Relaxed structures: NaBeAs

Films of NaBeAs with (11-20) faces were cut to different thicknesses. Each has the bulk's composition, and bare surfaces. The in-plane lattice was held at the bulk's, and all atoms relaxed.

NaBeAs (P63/mmc), relaxed in PBEsol (GPAW):
{"group": "P6_3/mmc", "cell": {"a": 3.815, "c": 8.853}, "sites": [["As", "2c", "1/3", "2/3", 0.25], ["Be", "2d", "1/3", "2/3", 0.75], ["Na", "2a", 0, 0, 0]]}

The (11-20) surface of NaBeAs (P63/mmc), 3.8 Å film, relaxed in PBEsol (GPAW):
12
Lattice="8.8524 0 0 0 6.6085 0 0 0 14.9083" pbc="T T F"
Na 0 3.304 6.246
Na 4.426 3.304 6.246
As 6.639 1.268 6.273
As 2.213 5.34 6.273
Be 2.213 0.643 7.096
Be 6.639 5.965 7.096
Be 6.639 2.661 7.812
Be 2.213 3.947 7.812
As 2.213 2.036 8.635
As 6.639 4.573 8.635
Na 0 0 8.662
Na 4.426 0 8.662

The (11-20) surface of NaBeAs (P63/mmc), 5.7 Å film, relaxed in PBEsol (GPAW):
18
Lattice="8.8524 0 0 0 6.6085 0 0 0 16.8166" pbc="T T F"
As 6.639 1.309 6.316
As 2.213 5.3 6.316
Na 0 3.304 6.403
Na 4.426 3.304 6.403
Be 2.213 0.628 7.012
Be 6.639 5.98 7.012
Na 0 0 8.408
Na 4.426 0 8.408
Be 6.639 1.981 8.408
As 2.213 2.259 8.408
As 6.639 4.349 8.408
Be 2.213 4.627 8.408
Be 2.213 0.628 9.805
Be 6.639 5.98 9.805
Na 0 3.304 10.414
Na 4.426 3.304 10.414
As 6.639 1.309 10.501
As 2.213 5.3 10.501

The (11-20) surface of NaBeAs (P63/mmc), 7.6 Å film, relaxed in PBEsol (GPAW):
24
Lattice="8.8524 0 0 0 6.6085 0 0 0 18.7249" pbc="T T F"
As 6.639 1.296 6.324
As 2.213 5.312 6.324
Na 0 3.304 6.385
Na 4.426 3.304 6.385
Be 2.213 0.655 6.971
Be 6.639 5.953 6.971
Be 6.639 2.159 8.324
Be 2.213 4.449 8.324
As 2.213 2.206 8.416
As 6.639 4.402 8.416
Na 0 0 8.489
Na 4.426 0 8.489
Na 0 3.304 10.236
Na 4.426 3.304 10.236
As 6.639 1.098 10.309
As 2.213 5.51 10.309
Be 2.213 1.145 10.401
Be 6.639 5.464 10.401
Be 6.639 2.649 11.754
Be 2.213 3.96 11.754
Na 0 0 12.34
Na 4.426 0 12.34
As 2.213 2.008 12.401
As 6.639 4.601 12.401
